Relaxed structures: SiGe

Films of SiGe with (11-20) faces were cut to different thicknesses. Hydrogen caps every broken bond. Indices refer to the conventional cell of the ordered crystal (R-3m). On the cubic axes of the simpler crystal in which Si and Ge aren't told apart, (11-20) is of the type {110}. The in-plane lattice was held at the bulk's, and all atoms relaxed.

The (11-20) surface of SiGe (R-3m), 3.9 Å film, hydrogen-capped, relaxed in PBEsol (GPAW):
16
Lattice="6.8079 0 0 -2.2668 6.4154 0 0 0 17.4897" pbc="T T F"
H 6.104 1.77 6.504
H -1.563 4.645 6.504
H 2.998 1.559 6.574
H 1.543 4.856 6.574
Ge 0.033 1.214 7.765
Si 2.276 2.034 7.811
Si 2.265 4.382 7.811
Ge 4.509 5.202 7.765
Si 3.399 1.174 9.679
Ge 5.642 1.994 9.725
Ge -1.101 4.421 9.725
Si 1.143 5.241 9.679
H 2.676 1.648 10.916
H 1.865 4.767 10.916
H -0.43 1.437 10.986
H 4.971 4.978 10.986

The (11-20) surface of SiGe (R-3m), 5.9 Å film, hydrogen-capped, relaxed in PBEsol (GPAW):
20
Lattice="6.8079 0 0 -2.2668 6.4154 0 0 0 19.4541" pbc="T T F"
H 6.126 1.788 6.484
H -1.585 4.627 6.484
H 3.021 1.574 6.597
H 1.52 4.841 6.597
Ge 0.04 1.214 7.748
Ge 4.502 5.202 7.748
Si 2.287 2.031 7.835
Si 2.255 4.384 7.835
Si 3.393 1.183 9.727
Ge 5.659 1.988 9.727
Ge -1.117 4.427 9.727
Si 1.149 5.232 9.727
Si 2.287 2.031 11.619
Si 2.255 4.384 11.619
Ge 0.04 1.214 11.706
Ge 4.502 5.202 11.706
H 3.021 1.574 12.857
H 1.52 4.841 12.857
H 6.126 1.788 12.97
H -1.585 4.627 12.97

The (11-20) surface of SiGe (R-3m), 7.9 Å film, hydrogen-capped, relaxed in PBEsol (GPAW):
24
Lattice="6.8079 0 0 -2.2668 6.4154 0 0 0 21.4185" pbc="T T F"
H 6.135 1.797 6.466
H -1.593 4.619 6.466
H 3.037 1.575 6.62
H 1.504 4.84 6.62
Ge 0.039 1.213 7.731
Ge 4.502 5.203 7.731
Si 2.284 2.031 7.849
Si 2.257 4.385 7.849
Ge 5.653 1.988 9.712
Ge -1.112 4.427 9.712
Si 3.384 1.186 9.751
Si 1.158 5.229 9.751
Ge 0.021 1.219 11.706
Si 2.291 2.021 11.668
Si 2.25 4.394 11.668
Ge 4.52 5.196 11.706
Si 3.39 1.177 13.57
Si 1.151 5.238 13.57
Ge 5.635 1.995 13.688
Ge -1.094 4.421 13.688
H 2.637 1.633 14.798
H 1.904 4.783 14.798
H -0.46 1.411 14.953
H 5.001 5.004 14.953
